Relaxed structures: SnGe

Shear strain was applied to SnGe between [110] and [001]. The strain is the decrease of the right angle between them, in hundredths of a radian. Only the atoms relaxed in the strained cells.

SnGe (F-43m), +0.75% shear strain between [110] and [001], relaxed in PBE (GPAW):
{"group": "Cm", "cell": {"a": 7.573, "b": 4.388, "c": 4.388, "beta": 124.98}, "sites": [["Ge", "2a", 0.25, 0.5, 0.2509], ["Sn", "2a", 0, 0, 0.9991]]}

SnGe (F-43m), +1.5% shear strain between [110] and [001], relaxed in PBE (GPAW):
{"group": "Cm", "cell": {"a": 7.546, "b": 4.388, "c": 4.388, "beta": 124.69}, "sites": [["Ge", "2a", 0.25, 0.5, 0.2517], ["Sn", "2a", 0, 0, 0.9983]]}

SnGe (F-43m), +2.25% shear strain between [110] and [001], relaxed in PBE (GPAW):
{"group": "Cm", "cell": {"a": 7.52, "b": 4.388, "c": 4.388, "beta": 124.4}, "sites": [["Ge", "2a", 0.2499, 0.5, 0.2525], ["Sn", "2a", 0.0001, 0, 0.9975]]}
